Computed properties of MnRh2Cu6 (C2/m)

MnRh2Cu6 was built from MnRh2Ni6 (C2/m) by replacing Ni by Cu.

The DFT code relaxed the cell in PBEsol, with the DFT code's soft PAW datasets, plane waves to 420 eV, Gaussian smearing of 0.1 eV. That geometry also served for the hybrid HSE06. A copy was also relaxed with the machine-learned potential SevenNet-0 and r2SCAN.

Computing times, on virtual CPUs of a shared AMD EPYC server
Method | k-points | One run
PBEsol | 10×10×6 | 1.8 min on 2 CPUs
r2SCAN | 10×10×6 | 76 s on 2 CPUs
HSE06 | 10×10×6 | 95 s on 16 CPUs
HISS | 10×10×6 | 1.9 min on 16 CPUs
SevenNet-0 | n/a | under 1 s on 1 CPU
PBEsol+DMFT (w2dynamics) | 10×6×10 | not given
One run is the wall time to compute the 9-atom cell from scratch, at fixed geometry with those k-points, plus any analysis of its bands, orbitals and charges, which differs between methods. DMFT's k-points and times are for primitive cells, which can have fewer atoms, and one run covers its bands and all the iterations of its loop.

The formation energy's elemental references include antiferromagnetic fcc Mn. HSE06 tends to make a metal's bands too wide and its moments too large, so a GGA is often nearer to measurement. The density of states is a broadened average over interpolated bands, and can be 20% or more from the value at the Fermi level itself. Bulk MnRh2Cu6 was computed with parallel spins. At its relaxed geometry under PBEsol, the lower of two antiparallel starts ends within 15 meV per magnetic atom, so the true order is left open.

The crystal is monoclinic (C2/m). Its primitive cell in POSCAR format:
MnRh2Cu6
1.0
5.506 -1.7905 0.0096
5.506 1.7905 0.0096
-1.836 0 5.4839
Mn Cu Rh
1 6 2
Direct
0 0 0
0.1158 0.1158 0.6702
0.8842 0.8842 0.3298
0.2248 0.2248 0.335
0.7752 0.7752 0.665
0.3279 0.3279 0.9986
0.6721 0.6721 0.0014
0.447 0.447 0.6762
0.553 0.553 0.3238

Property | PBEsol | HSE06 | SevenNet-0 | r2SCAN
Formation energy (eV/atom) | 0.013 | n/a | 0.001 | −0.058
Spin moment per atom (μB) | 0.41 | 0.53 | n/a | 0.48
Volume per atom (Å³) | 12.02 | n/a | 12.66 | 12.32
Bulk modulus (GPa) | n/a | n/a | 135 | n/a
Density of states at E_F (states/eV per atom) | 0.57 | 0.31 | n/a | 0.48

It has no band gap in PBEsol, and the states at the Fermi level are mainly Rh d and Cu d. It has none in HSE06 or HISS either. Dynamical mean-field theory (PBEsol+DMFT in w2dynamics; U = 6 eV and J = 0.76 eV on Mn d; U = 4.5 eV and J = 0.67 eV on Rh d) describes the paramagnet at 600 K. Such results depend on U and J. The paramagnet is a metal whose carriers scatter off the localised d electrons of Mn, so no mass enhancement is given. It has unscreened d moments of up to 3.5 μB.

At 0 K, SevenNet-0 finds no imaginary vibration in a supercell of 72 atoms.